Relaxed structures: YLu2F3Br6

A uniaxial stress strained YLu2F3Br6 along [001]. Positive strain is tensile. Indices refer to the conventional cell of the ordered crystal (C2/m). The atoms and the rest of the lattice relaxed, so that the only stress is the imposed one.

YLu2F3Br6 (C2/m), relaxed in optB88-vdW (SIESTA):
{"group": "C2/m", "cell": {"a": 5.894, "b": 12.711, "c": 9.149, "beta": 105.24}, "sites": [["Br", "4g", 0, 0.3495, 0], ["Br", "8j", 0.1713, 0.1514, 0.3306], ["F", "2a", 0, 0, 0], ["F", "4i", 0.1648, 0.5, 0.3308], ["Lu", "4i", 0.167, 0.5, 0.8353], ["Y", "2c", 0, 0, 0.5]]}

YLu2F3Br6 (C2/m), -1% uniaxial strain along [001], relaxed in r2SCAN+D3(BJ) (our DFT code):
{"group": "C2/m", "cell": {"a": 5.885, "b": 12.99, "c": 9.01, "beta": 105.47}, "sites": [["Br", "4h", 0, 0.1461, 0.5], ["Br", "8j", 0.1714, 0.3526, 0.8296], ["F", "2d", 0, 0.5, 0.5], ["F", "4i", 0.1634, 0, 0.8308], ["Lu", "4i", 0.1672, 0, 0.3356], ["Y", "2b", 0, 0.5, 0]]}

YLu2F3Br6 (C2/m), -1% uniaxial strain along [001], relaxed in rVV10 (our DFT code):
{"group": "C2/m", "cell": {"a": 5.938, "b": 12.747, "c": 9.09, "beta": 105.4}, "sites": [["Br", "4h", 0, 0.151, 0.5], ["Br", "8j", 0.1715, 0.3478, 0.8304], ["F", "2d", 0, 0.5, 0.5], ["F", "4i", 0.1645, 0, 0.8309], ["Lu", "4i", 0.167, 0, 0.3353], ["Y", "2b", 0, 0.5, 0]]}

YLu2F3Br6 (C2/m), -1% uniaxial strain along [001], relaxed in HSE06+D3(BJ) (our DFT code):
{"group": "C2/m", "cell": {"a": 5.882, "b": 12.654, "c": 9.016, "beta": 105.62}, "sites": [["Br", "4g", 0, 0.3503, 0], ["Br", "8j", 0.1713, 0.1506, 0.3307], ["F", "2a", 0, 0, 0], ["F", "4i", 0.1648, 0.5, 0.3311], ["Lu", "4i", 0.167, 0.5, 0.8351], ["Y", "2c", 0, 0, 0.5]]}

YLu2F3Br6 (C2/m), -1% uniaxial strain along [001], relaxed in optB88-vdW (SIESTA):
{"group": "C2/m", "cell": {"a": 5.922, "b": 12.753, "c": 9.057, "beta": 105.26}, "sites": [["Br", "4h", 0, 0.1504, 0.5], ["Br", "8j", 0.1714, 0.3486, 0.8307], ["F", "2d", 0, 0.5, 0.5], ["F", "4i", 0.1646, 0, 0.831], ["Lu", "4i", 0.1671, 0, 0.3352], ["Y", "2b", 0, 0.5, 0]]}

YLu2F3Br6 (C2/m), -0.5% uniaxial strain along [001], relaxed in r2SCAN+D3(BJ) (our DFT code):
{"group": "C2/m", "cell": {"a": 5.871, "b": 12.967, "c": 9.056, "beta": 105.46}, "sites": [["Br", "4g", 0, 0.3538, 0], ["Br", "8j", 0.1713, 0.1474, 0.3296], ["F", "2a", 0, 0, 0], ["F", "4i", 0.1635, 0.5, 0.3307], ["Lu", "4i", 0.1672, 0.5, 0.8356], ["Y", "2c", 0, 0, 0.5]]}

YLu2F3Br6 (C2/m), -0.5% uniaxial strain along [001], relaxed in rVV10 (our DFT code):
{"group": "C2/m", "cell": {"a": 5.924, "b": 12.722, "c": 9.136, "beta": 105.39}, "sites": [["Br", "4g", 0, 0.3489, 0], ["Br", "8j", 0.1715, 0.1522, 0.3304], ["F", "2a", 0, 0, 0], ["F", "4i", 0.1646, 0.5, 0.3309], ["Lu", "4i", 0.167, 0.5, 0.8353], ["Y", "2c", 0, 0, 0.5]]}

YLu2F3Br6 (C2/m), -0.5% uniaxial strain along [001], relaxed in HSE06+D3(BJ) (our DFT code):
{"group": "C2/m", "cell": {"a": 5.869, "b": 12.63, "c": 9.061, "beta": 105.61}, "sites": [["Br", "4g", 0, 0.3503, 0], ["Br", "8j", 0.1713, 0.1506, 0.3307], ["F", "2a", 0, 0, 0], ["F", "4i", 0.1649, 0.5, 0.331], ["Lu", "4i", 0.167, 0.5, 0.8351], ["Y", "2c", 0, 0, 0.5]]}

YLu2F3Br6 (C2/m), -0.5% uniaxial strain along [001], relaxed in optB88-vdW (SIESTA):
{"group": "C2/m", "cell": {"a": 5.908, "b": 12.731, "c": 9.103, "beta": 105.25}, "sites": [["Br", "4g", 0, 0.3496, 0], ["Br", "8j", 0.1713, 0.1514, 0.3306], ["F", "2a", 0, 0, 0], ["F", "4i", 0.1646, 0.5, 0.3309], ["Lu", "4i", 0.167, 0.5, 0.8352], ["Y", "2c", 0, 0, 0.5]]}

YLu2F3Br6 (C2/m), +0.5% uniaxial strain along [001], relaxed in r2SCAN+D3(BJ) (our DFT code):
{"group": "C2/m", "cell": {"a": 5.843, "b": 12.923, "c": 9.147, "beta": 105.44}, "sites": [["Br", "4g", 0, 0.3538, 0], ["Br", "8j", 0.1713, 0.1474, 0.3295], ["F", "2a", 0, 0, 0], ["F", "4i", 0.1638, 0.5, 0.3305], ["Lu", "4i", 0.1672, 0.5, 0.8356], ["Y", "2c", 0, 0, 0.5]]}

YLu2F3Br6 (C2/m), +0.5% uniaxial strain along [001], relaxed in rVV10 (our DFT code):
{"group": "C2/m", "cell": {"a": 5.899, "b": 12.673, "c": 9.228, "beta": 105.4}, "sites": [["Br", "4g", 0, 0.3489, 0], ["Br", "8j", 0.1715, 0.1522, 0.3303], ["F", "2a", 0, 0, 0], ["F", "4i", 0.1648, 0.5, 0.3307], ["Lu", "4i", 0.167, 0.5, 0.8353], ["Y", "2c", 0, 0, 0.5]]}

YLu2F3Br6 (C2/m), +0.5% uniaxial strain along [001], relaxed in HSE06+D3(BJ) (our DFT code):
{"group": "C2/m", "cell": {"a": 5.843, "b": 12.583, "c": 9.152, "beta": 105.61}, "sites": [["Br", "4g", 0, 0.3502, 0], ["Br", "8j", 0.1713, 0.1506, 0.3306], ["F", "2a", 0, 0, 0], ["F", "4i", 0.1651, 0.5, 0.3309], ["Lu", "4i", 0.1669, 0.5, 0.8352], ["Y", "2c", 0, 0, 0.5]]}

YLu2F3Br6 (C2/m), +0.5% uniaxial strain along [001], relaxed in optB88-vdW (SIESTA):
{"group": "C2/m", "cell": {"a": 5.88, "b": 12.688, "c": 9.194, "beta": 105.24}, "sites": [["Br", "4g", 0, 0.3495, 0], ["Br", "8j", 0.1713, 0.1514, 0.3305], ["F", "2a", 0, 0, 0], ["F", "4i", 0.1649, 0.5, 0.3307], ["Lu", "4i", 0.1669, 0.5, 0.8353], ["Y", "2c", 0, 0, 0.5]]}

YLu2F3Br6 (C2/m), +1% uniaxial strain along [001], relaxed in r2SCAN+D3(BJ) (our DFT code):
{"group": "C2/m", "cell": {"a": 5.83, "b": 12.902, "c": 9.192, "beta": 105.44}, "sites": [["Br", "4g", 0, 0.3538, 0], ["Br", "8j", 0.1713, 0.1474, 0.3295], ["F", "2a", 0, 0, 0], ["F", "4i", 0.1639, 0.5, 0.3304], ["Lu", "4i", 0.1671, 0.5, 0.8356], ["Y", "2c", 0, 0, 0.5]]}

YLu2F3Br6 (C2/m), +1% uniaxial strain along [001], relaxed in rVV10 (our DFT code):
{"group": "C2/m", "cell": {"a": 5.886, "b": 12.649, "c": 9.274, "beta": 105.41}, "sites": [["Br", "4h", 0, 0.1512, 0.5], ["Br", "8j", 0.1715, 0.3478, 0.8303], ["F", "2d", 0, 0.5, 0.5], ["F", "4i", 0.165, 0, 0.8306], ["Lu", "4i", 0.1669, 0, 0.3353], ["Y", "2b", 0, 0.5, 0]]}

YLu2F3Br6 (C2/m), +1% uniaxial strain along [001], relaxed in HSE06+D3(BJ) (our DFT code):
{"group": "C2/m", "cell": {"a": 5.83, "b": 12.56, "c": 9.198, "beta": 105.62}, "sites": [["Br", "4h", 0, 0.1498, 0.5], ["Br", "8j", 0.1712, 0.3494, 0.8306], ["F", "2d", 0, 0.5, 0.5], ["F", "4i", 0.1652, 0, 0.8308], ["Lu", "4i", 0.1669, 0, 0.3352], ["Y", "2b", 0, 0.5, 0]]}

YLu2F3Br6 (C2/m), +1% uniaxial strain along [001], relaxed in optB88-vdW (SIESTA):
{"group": "C2/m", "cell": {"a": 5.867, "b": 12.666, "c": 9.24, "beta": 105.24}, "sites": [["Br", "4g", 0, 0.3495, 0], ["Br", "8j", 0.1714, 0.1514, 0.3305], ["F", "2a", 0, 0, 0], ["F", "4i", 0.1651, 0.5, 0.3306], ["Lu", "4i", 0.1669, 0.5, 0.8353], ["Y", "2c", 0, 0, 0.5]]}

YLu2F3Br6 (C2/m), +1% uniaxial strain along [001], other dimensions held, relaxed in r2SCAN+D3(BJ) (our DFT code):
{"group": "C2/m", "cell": {"a": 5.861, "b": 12.944, "c": 9.192, "beta": 105.6}, "sites": [["Br", "4g", 0, 0.3545, 0], ["Br", "8j", 0.1713, 0.1467, 0.3295], ["F", "2a", 0, 0, 0], ["F", "4i", 0.1638, 0.5, 0.3305], ["Lu", "4i", 0.1671, 0.5, 0.8356], ["Y", "2c", 0, 0, 0.5]]}

YLu2F3Br6 (C2/m), +1% uniaxial strain along [001], other dimensions held, relaxed in rVV10 (our DFT code):
{"group": "C2/m", "cell": {"a": 5.916, "b": 12.697, "c": 9.274, "beta": 105.54}, "sites": [["Br", "4g", 0, 0.3495, 0], ["Br", "8j", 0.1714, 0.1515, 0.3302], ["F", "2a", 0, 0, 0], ["F", "4i", 0.1648, 0.5, 0.3308], ["Lu", "4i", 0.167, 0.5, 0.8353], ["Y", "2c", 0, 0, 0.5]]}

YLu2F3Br6 (C2/m), +1% uniaxial strain along [001], other dimensions held, relaxed in HSE06+D3(BJ) (our DFT code):
{"group": "C2/m", "cell": {"a": 5.86, "b": 12.606, "c": 9.198, "beta": 105.76}, "sites": [["Br", "4g", 0, 0.3509, 0], ["Br", "8j", 0.1711, 0.15, 0.3305], ["F", "2a", 0, 0, 0], ["F", "4i", 0.1651, 0.5, 0.3309], ["Lu", "4i", 0.1669, 0.5, 0.8352], ["Y", "2c", 0, 0, 0.5]]}

YLu2F3Br6 (C2/m), +1% uniaxial strain along [001], other dimensions held, relaxed in optB88-vdW (SIESTA):
{"group": "C2/m", "cell": {"a": 5.898, "b": 12.711, "c": 9.24, "beta": 105.39}, "sites": [["Br", "4g", 0, 0.3501, 0], ["Br", "8j", 0.1713, 0.1507, 0.3305], ["F", "2a", 0, 0, 0], ["F", "4i", 0.165, 0.5, 0.3307], ["Lu", "4i", 0.1669, 0.5, 0.8353], ["Y", "2c", 0, 0, 0.5]]}
